Relaxed structures: NiAgCu2

In NiAgCu2, every Ni atom was replaced by Al or Pt. Each began in the structure of NiAgCu2, and the atoms and the lattice relaxed within its symmetry.

NiAgCu2 (P4mm), relaxed in PBEsol (our DFT code):
{"group": "P4mm", "cell": {"a": 2.696, "c": 6.828}, "sites": [["Ag", "1a", 0, 0, 0.9963], ["Cu", "1a", 0, 0, 0.5044], ["Cu", "1b", 0.5, 0.5, 0.2749], ["Ni", "1b", 0.5, 0.5, 0.7244]]}

NiAgCu2 (P4mm), relaxed in optB86b-vdW (VASP):
{"group": "P4mm", "cell": {"a": 2.718, "c": 6.904}, "sites": [["Ag", "1a", 0, 0, 0.9959], ["Cu", "1a", 0, 0, 0.5049], ["Cu", "1b", 0.5, 0.5, 0.2746], ["Ni", "1b", 0.5, 0.5, 0.7246]]}

NiAgCu2 (P4mm), relaxed in r2SCAN (our DFT code):
{"group": "P4mm", "cell": {"a": 2.731, "c": 6.764}, "sites": [["Ag", "1a", 0, 0, 0.9961], ["Cu", "1a", 0, 0, 0.5047], ["Cu", "1b", 0.5, 0.5, 0.2775], ["Ni", "1b", 0.5, 0.5, 0.7217]]}

NiAgCu2 (P4mm), relaxed in vdW-DF2 (SIESTA) (doubtful: it relaxed to a cell whose proportions differ from the given one's by over 8%):
{"group": "P4mm", "cell": {"a": 2.941, "c": 6.604}, "sites": [["Ag", "1a", 0, 0, 0.9971], ["Cu", "1a", 0, 0, 0.5051], ["Cu", "1b", 0.5, 0.5, 0.2813], ["Ni", "1b", 0.5, 0.5, 0.7166]]}

AlAgCu2 (P4mm), relaxed in optB86b-vdW (VASP):
{"group": "P4mm", "cell": {"a": 3.003, "c": 6.127}, "sites": [["Ag", "1a", 0, 0, 0.0057], ["Al", "1b", 0.5, 0.5, 0.7211], ["Cu", "1a", 0, 0, 0.4939], ["Cu", "1b", 0.5, 0.5, 0.2794]]}

AlAgCu2 (P4mm), relaxed in r2SCAN (our DFT code):
{"group": "P4mm", "cell": {"a": 2.983, "c": 6.136}, "sites": [["Ag", "1a", 0, 0, 0.0063], ["Al", "1b", 0.5, 0.5, 0.7192], ["Cu", "1a", 0, 0, 0.4935], ["Cu", "1b", 0.5, 0.5, 0.281]]}

AlAgCu2 (P4mm), relaxed in vdW-DF2 (SIESTA):
{"group": "P4mm", "cell": {"a": 3.086, "c": 6.38}, "sites": [["Ag", "1a", 0, 0, 0.0069], ["Al", "1b", 0.5, 0.5, 0.7167], ["Cu", "1a", 0, 0, 0.4946], ["Cu", "1b", 0.5, 0.5, 0.2818]]}

PtAgCu2 (P4mm), relaxed in optB86b-vdW (VASP):
{"group": "P4mm", "cell": {"a": 2.814, "c": 7.044}, "sites": [["Ag", "1a", 0, 0, 0.0166], ["Cu", "1a", 0, 0, 0.4845], ["Cu", "1b", 0.5, 0.5, 0.2743], ["Pt", "1b", 0.5, 0.5, 0.7246]]}

PtAgCu2 (P4mm), relaxed in r2SCAN (our DFT code):
{"group": "P4mm", "cell": {"a": 2.814, "c": 6.988}, "sites": [["Ag", "1a", 0, 0, 0.0177], ["Cu", "1a", 0, 0, 0.4836], ["Cu", "1b", 0.5, 0.5, 0.2765], ["Pt", "1b", 0.5, 0.5, 0.7222]]}

PtAgCu2 (P4mm), relaxed in vdW-DF2 (SIESTA):
{"group": "P4mm", "cell": {"a": 3.007, "c": 6.939}, "sites": [["Ag", "1a", 0, 0, 0.0196], ["Cu", "1a", 0, 0, 0.4809], ["Cu", "1b", 0.5, 0.5, 0.2788], ["Pt", "1b", 0.5, 0.5, 0.7207]]}

PtAgCu2 (P4mm), held on the lattice of NiAgCu2, relaxed in PBEsol (our DFT code):
{"group": "P4mm", "cell": {"a": 2.696, "c": 6.827}, "sites": [["Ag", "1a", 0, 0, 0.0191], ["Cu", "1a", 0, 0, 0.4816], ["Cu", "1b", 0.5, 0.5, 0.273], ["Pt", "1b", 0.5, 0.5, 0.7264]]}

PtAgCu2 (P4mm), held on the lattice of NiAgCu2, relaxed in optB86b-vdW (VASP):
{"group": "P4mm", "cell": {"a": 2.718, "c": 6.904}, "sites": [["Ag", "1a", 0, 0, 0.0188], ["Cu", "1a", 0, 0, 0.4819], ["Cu", "1b", 0.5, 0.5, 0.2727], ["Pt", "1b", 0.5, 0.5, 0.7266]]}

PtAgCu2 (P4mm), held on the lattice of NiAgCu2, relaxed in r2SCAN (our DFT code):
{"group": "P4mm", "cell": {"a": 2.731, "c": 6.765}, "sites": [["Ag", "1a", 0, 0, 0.0202], ["Cu", "1a", 0, 0, 0.4805], ["Cu", "1b", 0.5, 0.5, 0.2747], ["Pt", "1b", 0.5, 0.5, 0.7245]]}

PtAgCu2 (P4mm), held on the lattice of NiAgCu2, relaxed in vdW-DF2 (SIESTA) (doubtful: it relaxed to a cell whose proportions differ from the given one's by over 8%):
{"group": "P4mm", "cell": {"a": 2.941, "c": 6.602}, "sites": [["Ag", "1a", 0, 0, 0.0217], ["Cu", "1a", 0, 0, 0.4789], ["Cu", "1b", 0.5, 0.5, 0.2769], ["Pt", "1b", 0.5, 0.5, 0.7226]]}
